Relaxed structures: RbI

In RbI, a fraction x of the I atoms was replaced by H. Every composition used one cell of 8 atoms with 4 of these sites, and the atoms and the lattice relaxed.

Rb4HI3 (Pm-3m), unstable to distortion according to a learned potential, relaxed in PBEsol (VASP):
{"group": "Pm-3m", "cell": {"a": 7.16}, "sites": [["H", "1b", 0.5, 0.5, 0.5], ["I", "3d", 0, 0, 0.5], ["Rb", "1a", 0, 0, 0], ["Rb", "3c", 0, 0.5, 0.5]]}

Rb4HI3 (Pm-3m), unstable to distortion according to a learned potential, relaxed in LDA (GPAW):
{"group": "Pm-3m", "cell": {"a": 6.979}, "sites": [["H", "1b", 0.5, 0.5, 0.5], ["I", "3d", 0, 0, 0.5], ["Rb", "1a", 0, 0, 0], ["Rb", "3c", 0, 0.5, 0.5]]}

Rb2HI (P4/mmm), relaxed in r2SCAN (VASP):
{"group": "P4/mmm", "cell": {"a": 4.992, "c": 7.068}, "sites": [["H", "1b", 0, 0, 0.5], ["I", "1c", 0.5, 0.5, 0], ["Rb", "1a", 0, 0, 0], ["Rb", "1d", 0.5, 0.5, 0.5]]}

Rb2HI (P4/mmm), relaxed in PBEsol (VASP):
{"group": "P4/mmm", "cell": {"a": 4.92, "c": 6.968}, "sites": [["H", "1b", 0, 0, 0.5], ["I", "1c", 0.5, 0.5, 0], ["Rb", "1a", 0, 0, 0], ["Rb", "1d", 0.5, 0.5, 0.5]]}

Rb2HI (P4/mmm), relaxed in LDA (GPAW):
{"group": "P4/mmm", "cell": {"a": 4.803, "c": 6.802}, "sites": [["H", "1b", 0, 0, 0.5], ["I", "1c", 0.5, 0.5, 0], ["Rb", "1a", 0, 0, 0], ["Rb", "1d", 0.5, 0.5, 0.5]]}

Rb4H3I (Pm-3m), unstable to distortion according to a learned potential, relaxed in PBEsol (VASP):
{"group": "Pm-3m", "cell": {"a": 6.648}, "sites": [["H", "3c", 0, 0.5, 0.5], ["I", "1a", 0, 0, 0], ["Rb", "1b", 0.5, 0.5, 0.5], ["Rb", "3d", 0, 0, 0.5]]}

Rb4H3I (Pm-3m), unstable to distortion according to a learned potential, relaxed in LDA (GPAW):
{"group": "Pm-3m", "cell": {"a": 6.495}, "sites": [["H", "3c", 0, 0.5, 0.5], ["I", "1a", 0, 0, 0], ["Rb", "1b", 0.5, 0.5, 0.5], ["Rb", "3d", 0, 0, 0.5]]}

RbH (Fm-3m), relaxed in LDA (GPAW):
{"group": "Fm-3m", "cell": {"a": 5.768}, "sites": [["H", "4b", 0, 0, 0.5], ["Rb", "4a", 0, 0, 0]]}
